Relaxed structures: CaS

The crystal structure of CaS was changed from rocksalt to zinc blende or wurtzite. The composition was held, and the atoms and the lattice relaxed within each structure's symmetry.

CaS (F-43m), relaxed in PBE (Quantum ESPRESSO):
{"group": "F-43m", "cell": {"a": 6.298}, "sites": [["Ca", "4a", 0, 0, 0], ["S", "4d", 0.25, 0.25, 0.75]]}

CaS (P63/mmc), relaxed in PBE (Quantum ESPRESSO):
{"group": "P6_3/mmc", "cell": {"a": 4.809, "c": 5.648}, "sites": [["Ca", "2d", "1/3", "2/3", 0.75], ["S", "2c", "1/3", "2/3", 0.25]]}
